Relaxed structures: LaAgInGa

The amount of Cd in LaAgInGa was varied, by putting it in place of one In atom in cells of 64, 32 and 16 atoms. In each cell the atoms and the lattice relaxed.

LaAgInGa (F-43m), relaxed in SG4 (VASP):
{"group": "F-43m", "cell": {"a": 7.089}, "sites": [["Ag", "4c", 0.25, 0.25, 0.25], ["Ga", "4d", 0.25, 0.25, 0.75], ["In", "4b", 0, 0, 0.5], ["La", "4a", 0, 0, 0]]}

LaAgInGa (F-43m), relaxed in LDA (GPAW):
{"group": "F-43m", "cell": {"a": 7.016}, "sites": [["Ag", "4c", 0.25, 0.25, 0.25], ["Ga", "4d", 0.25, 0.25, 0.75], ["In", "4b", 0, 0, 0.5], ["La", "4a", 0, 0, 0]]}

LaAgInGa (F-43m), relaxed in HSE12 (our DFT code):
{"group": "F-43m", "cell": {"a": 7.221}, "sites": [["Ag", "4c", 0.25, 0.25, 0.25], ["Ga", "4d", 0.25, 0.25, 0.75], ["In", "4b", 0, 0, 0.5], ["La", "4a", 0, 0, 0]]}

LaAgInGa (F-43m), relaxed in HSE06 (VASP):
{"group": "F-43m", "cell": {"a": 7.22}, "sites": [["Ag", "4c", 0.25, 0.25, 0.25], ["Ga", "4d", 0.25, 0.25, 0.75], ["In", "4b", 0, 0, 0.5], ["La", "4a", 0, 0, 0]]}

Cd substituting for In in LaAgInGa (F-43m), 6.25% Cd, relaxed in r2SCAN (our DFT code) (doubtful: the k-mesh, or the interpolation on it, may be too coarse):
{"group": "I-43m", "cell": {"a": 14.361}, "sites": [["Ag", "8c", 0.1227, 0.1227, 0.1227], ["Ag", "24g", 0.1237, 0.374, 0.374], ["Cd", "2a", 0, 0, 0], ["Ga", "8c", 0.1211, 0.1211, 0.8789], ["Ga", "24g", 0.1235, 0.3745, 0.6255], ["In", "6b", 0, 0, 0.5], ["In", "24g", 0, 0.2493, 0.2493], ["La", "8c", 0.2499, 0.2499, 0.7501], ["La", "12d", 0, 0.25, 0.5], ["La", "12e", 0, 0, 0.2553]]}

Cd substituting for In in LaAgInGa (F-43m), 6.25% Cd, relaxed in PBEsol (our DFT code) (doubtful: the k-mesh, or the interpolation on it, may be too coarse):
{"group": "I-43m", "cell": {"a": 14.179}, "sites": [["Ag", "8c", 0.123, 0.123, 0.123], ["Ag", "24g", 0.1235, 0.3742, 0.3742], ["Cd", "2a", 0, 0, 0], ["Ga", "8c", 0.1205, 0.1205, 0.8795], ["Ga", "24g", 0.1234, 0.3742, 0.6258], ["In", "6b", 0, 0, 0.5], ["In", "24g", 0.0004, 0.2491, 0.2491], ["La", "8c", 0.2493, 0.2493, 0.7507], ["La", "12d", 0, 0.25, 0.5], ["La", "12e", 0, 0, 0.255]]}

Cd substituting for In in LaAgInGa (F-43m), 12.5% Cd, relaxed in r2SCAN (our DFT code):
{"group": "F-43m", "cell": {"a": 14.366}, "sites": [["Ag", "16e", 0.1247, 0.1247, 0.1247], ["Ag", "16e", 0.1257, 0.1257, 0.6257], ["Cd", "4d", 0.25, 0.25, 0.75], ["Ga", "16e", 0.1247, 0.1247, 0.3753], ["Ga", "16e", 0.1267, 0.1267, 0.8733], ["In", "4c", 0.25, 0.25, 0.25], ["In", "24f", 0, 0, 0.2495], ["La", "4a", 0, 0, 0], ["La", "4b", 0, 0, 0.5], ["La", "24g", 0.0009, 0.25, 0.25]]}

Cd substituting for In in LaAgInGa (F-43m), 12.5% Cd, relaxed in PBEsol (our DFT code):
{"group": "F-43m", "cell": {"a": 14.182}, "sites": [["Ag", "16e", 0.1247, 0.1247, 0.1247], ["Ag", "16e", 0.1256, 0.1256, 0.6256], ["Cd", "4d", 0.25, 0.25, 0.75], ["Ga", "16e", 0.1246, 0.1246, 0.3754], ["Ga", "16e", 0.1267, 0.1267, 0.8733], ["In", "4c", 0.25, 0.25, 0.25], ["In", "24f", 0, 0, 0.2494], ["La", "4a", 0, 0, 0], ["La", "4b", 0, 0, 0.5], ["La", "24g", 0.0009, 0.25, 0.25]]}

Cd substituting for In in LaAgInGa (F-43m), 12.5% Cd, relaxed in SG4 (VASP):
{"group": "F-43m", "cell": {"a": 14.166}, "sites": [["Ag", "16e", 0.1247, 0.1247, 0.1247], ["Ag", "16e", 0.1255, 0.1255, 0.6255], ["Cd", "4d", 0.25, 0.25, 0.75], ["Ga", "16e", 0.1246, 0.1246, 0.3754], ["Ga", "16e", 0.1266, 0.1266, 0.8734], ["In", "4c", 0.25, 0.25, 0.25], ["In", "24f", 0, 0, 0.2495], ["La", "4a", 0, 0, 0], ["La", "4b", 0, 0, 0.5], ["La", "24g", 0.0008, 0.25, 0.25]]}

Cd substituting for In in LaAgInGa (F-43m), 12.5% Cd, relaxed in HSE06 (VASP):
{"group": "F-43m", "cell": {"a": 14.4}, "sites": [["Ag", "16e", 0.1243, 0.1243, 0.1243], ["Ag", "16e", 0.1259, 0.1259, 0.6259], ["Cd", "4d", 0.25, 0.25, 0.75], ["Ga", "16e", 0.1239, 0.1239, 0.3761], ["Ga", "16e", 0.1273, 0.1273, 0.8727], ["In", "4c", 0.25, 0.25, 0.25], ["In", "24f", 0, 0, 0.2498], ["La", "4a", 0, 0, 0], ["La", "4b", 0, 0, 0.5], ["La", "24g", 0.0025, 0.25, 0.25]]}

Cd substituting for In in LaAgInGa (F-43m), 25% Cd, spin-polarized, relaxed in r2SCAN (our DFT code) (doubtful: the k-mesh, or the interpolation on it, may be too coarse):
{"group": "P-43m", "cell": {"a": 7.164}, "sites": [["Ag", "4e", 0.2502, 0.2502, 0.2502], ["Cd", "1b", 0.5, 0.5, 0.5], ["Ga", "4e", 0.2515, 0.2515, 0.7485], ["In", "3d", 0, 0, 0.5], ["La", "1a", 0, 0, 0], ["La", "3c", 0, 0.5, 0.5]]}

Cd substituting for In in LaAgInGa (F-43m), 25% Cd, spin-polarized, relaxed in PBEsol (our DFT code) (doubtful: the k-mesh, or the interpolation on it, may be too coarse):
{"group": "P-43m", "cell": {"a": 7.073}, "sites": [["Ag", "4e", 0.2502, 0.2502, 0.2502], ["Cd", "1b", 0.5, 0.5, 0.5], ["Ga", "4e", 0.2519, 0.2519, 0.7481], ["In", "3d", 0, 0, 0.5], ["La", "1a", 0, 0, 0], ["La", "3c", 0, 0.5, 0.5]]}

Cd substituting for In in LaAgInGa (F-43m), 25% Cd, spin-polarized, relaxed in LDA (GPAW) (doubtful: the k-mesh, or the interpolation on it, may be too coarse):
{"group": "P-43m", "cell": {"a": 6.991}, "sites": [["Ag", "4e", 0.2503, 0.2503, 0.2503], ["Cd", "1b", 0.5, 0.5, 0.5], ["Ga", "4e", 0.2522, 0.2522, 0.7478], ["In", "3d", 0, 0, 0.5], ["La", "1a", 0, 0, 0], ["La", "3c", 0, 0.5, 0.5]]}

Cd substituting for In in LaAgInGa (F-43m), 25% Cd, spin-polarized, relaxed in r2SCAN+rVV10 (VASP) (doubtful: the k-mesh, or the interpolation on it, may be too coarse):
{"group": "P-43m", "cell": {"a": 7.127}, "sites": [["Ag", "4e", 0.2502, 0.2502, 0.2502], ["Cd", "1b", 0.5, 0.5, 0.5], ["Ga", "4e", 0.2516, 0.2516, 0.7484], ["In", "3d", 0, 0, 0.5], ["La", "1a", 0, 0, 0], ["La", "3c", 0, 0.5, 0.5]]}

Cd substituting for In in LaAgInGa (F-43m), 25% Cd, spin-polarized, relaxed in HSE12 (VASP) (doubtful):
{"group": "P-43m", "cell": {"a": 7.189}, "sites": [["Ag", "4e", 0.2512, 0.2512, 0.2512], ["Cd", "1b", 0.5, 0.5, 0.5], ["Ga", "4e", 0.2532, 0.2532, 0.7468], ["In", "3d", 0, 0, 0.5], ["La", "1a", 0, 0, 0], ["La", "3c", 0, 0.5, 0.5]]}

Cd substituting for In in LaAgInGa (F-43m), 25% Cd, spin-polarized, relaxed in HSE06 (VASP) (doubtful):
{"group": "P-43m", "cell": {"a": 7.198}, "sites": [["Ag", "4e", 0.2512, 0.2512, 0.2512], ["Cd", "1b", 0.5, 0.5, 0.5], ["Ga", "4e", 0.2531, 0.2531, 0.7469], ["In", "3d", 0, 0, 0.5], ["La", "1a", 0, 0, 0], ["La", "3c", 0, 0.5, 0.5]]}
